Crystal record: Ba2Ag4Sn3Ge (Amm2)

This crystal was built from BaAg2Sn2 (I4/mmm) by replacing 25% of the Sn by Ge in an ordered pattern.

Method
Structure relaxed by r2SCAN in a DFT program. Relaxed separately: PBEsol and the machine-learned potential PET-MAD-S 1.6.

Computing times, on virtual CPUs of a shared AMD EPYC server
Method | k-points | One run
r2SCAN | 6×6×5 | 3.3 min on 1 CPU
PBEsol | 6×6×5 | 2.1 min on 1 CPU
HSE06 | 6×6×5 | 2.9 min on 8 CPUs
PET-MAD-S 1.6 | n/a | under 1 s on 1 CPU
One run is the wall time to compute the 10-atom cell from scratch, at fixed geometry with those k-points, plus any analysis of its bands, orbitals and charges, which differs between methods.

The density of states is a broadened average over interpolated bands, and can be 20% or more from the value at the Fermi level itself.

Structure
The crystal is orthorhombic, Amm2 (No. 38), with a = 6.786 Å, b = 6.799 Å, c = 11.266 Å. Its sites are Ag 8f (0.269, 0.224, 0.2468); Ge 2b (1/2, 0, 0.1109); Sn 2a (0, 0, 0.6412), 2a (0, 0, 0.3815), 2b (1/2, 0, 0.8722); Ba 2a (0, 0, 0.9975), 2b (1/2, 0, 0.5096).

Stability
At 0 K, PBEsol finds no imaginary vibration at the zone centre. Its r2SCAN energy of mixing from BaAg2Sn2 and BaAg2Ge2 in the I4/mmm structure is −3 meV/atom.

Properties
Property | Method and value
Volume per atom (Å³) | r2SCAN gives 25.99, PBEsol gives 24.99, PET-MAD-S 1.6 gives 26.08
Bulk modulus (GPa) | r2SCAN gives 57, PBEsol gives 61, PET-MAD-S 1.6 gives 51
Density of states within 0.4 eV of E_F (states/eV per atom) | r2SCAN gives 0.36, PBEsol gives 0.38
Shear modulus (GPa) | r2SCAN gives 28, PBEsol gives 29, PET-MAD-S 1.6 gives 23
Debye temperature from elasticity (K) | r2SCAN gives 222, PBEsol gives 222, PET-MAD-S 1.6 gives 202

It has no band gap in r2SCAN. It has none in HSE06 either.